Relaxed structures: TiHf2NbC4

Films of TiHf2NbC4 with (11-20) faces were cut to different thicknesses. Each has the bulk's composition, and bare surfaces. The in-plane lattice was held at the bulk's, and all atoms relaxed.

TiHf2NbC4 (R3m), relaxed in PBEsol:
{"group": "R3m", "cell": {"a": 3.182, "c": 31.033}, "sites": [["C", "3a", 0, 0, 0.1253], ["C", "3a", 0, 0, 0.3719], ["C", "3a", 0, 0, 0.6236], ["C", "3a", 0, 0, 0.8788], ["Hf", "3a", 0, 0, 0.5026], ["Hf", "3a", 0, 0, 0.7493], ["Nb", "3a", 0, 0, 0.9973], ["Ti", "3a", 0, 0, 0.2511]]}

The (11-20) surface of TiHf2NbC4 (R3m), 4.8 Å film, relaxed in r2SCAN:
24
Lattice="10.5874 0.0009 0 -0.9705 5.4651 0 0 0 16.1817" pbc="T T F"
C 9.264 0.817 6.495
C 6.245 2.054 6.474
C 3.231 3.288 6.53
Hf 4.258 5.446 6.548
Hf 7.242 4.091 6.557
C 0.487 4.767 6.557
Ti 2.379 1.375 6.704
Nb -0.425 2.764 6.674
Nb 0.047 0.029 8.091
C 3.809 0.618 8.091
Hf 7.701 1.386 8.091
C 0.981 2.069 8.091
Hf 4.769 2.707 8.091
C 8.685 3.468 8.091
Ti 1.921 4.064 8.091
C 5.761 4.777 8.091
Ti 2.379 1.375 9.477
Nb -0.425 2.764 9.508
Hf 7.242 4.091 9.625
C 0.487 4.767 9.625
Hf 4.258 5.446 9.634
C 9.264 0.817 9.687
C 6.245 2.054 9.708
C 3.231 3.288 9.652

The (11-20) surface of TiHf2NbC4 (R3m), 4.8 Å film, relaxed in PBEsol:
24
Lattice="10.506 -0.0001 0 -0.9635 5.4259 0 0 0 16.1817" pbc="T T F"
C 9.19 0.801 6.501
C 6.191 2.037 6.479
C 3.2 3.272 6.536
Hf 7.19 4.073 6.563
C 0.492 4.737 6.56
Hf 4.227 5.399 6.554
Ti 2.356 1.352 6.71
Nb -0.419 2.75 6.677
Nb 0.044 0.032 8.091
C 3.774 0.612 8.091
Hf 7.643 1.38 8.091
C 0.973 2.056 8.091
Hf 4.73 2.684 8.091
C 8.628 3.441 8.091
Ti 1.907 4.033 8.091
C 5.716 4.742 8.091
Ti 2.356 1.352 9.472
Nb -0.419 2.75 9.505
C 3.2 3.272 9.646
Hf 7.19 4.073 9.619
C 0.492 4.737 9.622
Hf 4.227 5.399 9.628
C 9.19 0.801 9.681
C 6.191 2.037 9.703

The (11-20) surface of TiHf2NbC4 (R3m), 6.4 Å film, relaxed in r2SCAN:
32
Lattice="10.5874 0.0009 0 -0.9705 5.4651 0 0 0 17.7725" pbc="T T F"
C 9.273 0.786 6.538
C 6.246 2.043 6.519
Hf 7.222 4.068 6.54
Hf 4.263 5.462 6.547
C 3.218 3.334 6.621
C 0.482 4.742 6.628
Nb -0.418 2.748 6.735
Ti 2.389 1.409 6.768
Nb 0.039 0.014 7.926
C 5.766 4.775 7.946
C 3.804 0.649 7.986
Hf 7.709 1.375 7.985
Hf 4.778 2.717 7.995
C 8.696 3.442 7.995
Ti 1.915 4.088 7.969
C 0.967 2.076 8.071
C 0.482 4.808 9.702
C 9.181 0.709 9.778
Ti 2.4 1.356 9.804
C 6.251 2.042 9.827
Nb -0.447 2.747 9.846
C 3.319 3.381 9.787
Hf 7.224 4.107 9.788
Hf 4.293 5.449 9.777
Nb 0.067 0.015 11.038
Ti 1.904 4.142 11.004
C 0.967 2.01 11.145
C 3.704 0.602 11.152
Hf 7.707 1.335 11.233
Hf 4.748 2.729 11.225
C 8.788 3.519 11.234
C 5.761 4.775 11.254

The (11-20) surface of TiHf2NbC4 (R3m), 6.4 Å film, relaxed in PBEsol:
32
Lattice="10.506 -0.0001 0 -0.9635 5.4259 0 0 0 17.7725" pbc="T T F"
C 9.204 0.786 6.542
C 6.196 2.025 6.522
C 3.188 3.307 6.631
Hf 7.174 4.047 6.552
C 0.486 4.716 6.638
Hf 4.225 5.412 6.56
Nb -0.413 2.737 6.749
Ti 2.362 1.384 6.779
Nb 0.035 0.022 7.963
C 3.768 0.637 8.012
Hf 7.649 1.368 8.006
Hf 4.742 2.691 8.013
C 8.632 3.421 8.025
Ti 1.9 4.053 8.004
C 5.72 4.74 7.97
C 0.965 2.061 8.095
C 9.113 0.708 9.747
C 0.484 4.774 9.677
Ti 2.382 1.34 9.769
C 6.202 2.027 9.803
Nb -0.447 2.735 9.809
C 3.286 3.35 9.76
Hf 7.167 4.081 9.767
Hf 4.261 5.404 9.76
Nb 0.069 0.024 11.024
Ti 1.881 4.097 10.993
C 3.67 0.594 11.142
C 0.968 2.003 11.135
Hf 7.656 1.335 11.22
Hf 4.707 2.699 11.213
C 8.723 3.499 11.231
C 5.714 4.738 11.25

The (11-20) surface of TiHf2NbC4 (R3m), 8.0 Å film, relaxed in r2SCAN:
40
Lattice="10.5874 0.0009 0 -0.9705 5.4651 0 0 0 19.3633" pbc="T T F"
C 6.246 2.053 6.449
C 9.321 0.817 6.501
Hf 7.235 4.063 6.521
Hf 4.233 5.456 6.538
C 3.188 3.302 6.562
C 0.476 4.747 6.595
Nb -0.393 2.761 6.725
Ti 2.375 1.403 6.76
C 5.762 4.775 7.942
Nb 0.046 0.018 8.019
C 3.79 0.642 8.033
Hf 7.701 1.373 8.006
Hf 4.766 2.718 8.036
C 8.698 3.448 8.018
C 0.987 2.067 8.116
Ti 1.921 4.08 8.089
C 9.182 0.716 9.682
Ti 2.367 1.356 9.682
C 6.25 2.039 9.682
Nb -0.443 2.749 9.682
C 3.298 3.389 9.682
Hf 7.246 4.108 9.682
C 0.503 4.797 9.682
Hf 4.276 5.449 9.682
C 0.987 2.067 11.248
Nb 0.046 0.018 11.344
C 3.79 0.642 11.33
Hf 4.766 2.718 11.328
C 8.698 3.448 11.346
Ti 1.921 4.08 11.274
Hf 7.701 1.373 11.357
C 5.762 4.775 11.421
Ti 2.375 1.403 12.603
Nb -0.393 2.761 12.639
C 3.188 3.302 12.802
Hf 7.235 4.063 12.843
C 0.476 4.747 12.768
Hf 4.233 5.456 12.826
C 9.321 0.817 12.862
C 6.246 2.053 12.914

The (11-20) surface of TiHf2NbC4 (R3m), 8.0 Å film, relaxed in PBEsol:
40
Lattice="10.506 -0.0001 0 -0.9635 5.4259 0 0 0 19.3633" pbc="T T F"
C 9.248 0.804 6.518
C 6.195 2.036 6.463
Hf 7.186 4.051 6.537
C 3.153 3.282 6.576
C 0.487 4.725 6.613
Hf 4.197 5.408 6.555
Nb -0.385 2.744 6.738
Ti 2.347 1.372 6.776
Hf 7.643 1.367 8.022
Hf 4.727 2.694 8.048
C 8.637 3.424 8.034
C 5.716 4.74 7.964
Nb 0.045 0.021 8.053
C 3.754 0.634 8.053
C 0.981 2.053 8.134
Ti 1.905 4.048 8.114
C 9.117 0.712 9.682
Ti 2.356 1.344 9.682
C 6.199 2.025 9.682
Nb -0.441 2.733 9.682
C 3.267 3.359 9.682
Hf 7.183 4.08 9.682
C 0.503 4.763 9.682
Hf 4.248 5.406 9.682
C 0.981 2.053 11.229
Ti 1.905 4.048 11.25
Nb 0.045 0.021 11.31
C 3.754 0.634 11.31
Hf 7.643 1.367 11.341
Hf 4.727 2.694 11.315
C 8.637 3.424 11.33
C 5.716 4.74 11.399
Ti 2.347 1.372 12.587
Nb -0.385 2.744 12.625
C 9.248 0.804 12.845
C 3.153 3.282 12.787
Hf 7.186 4.051 12.826
C 0.487 4.725 12.75
Hf 4.197 5.408 12.808
C 6.195 2.036 12.9
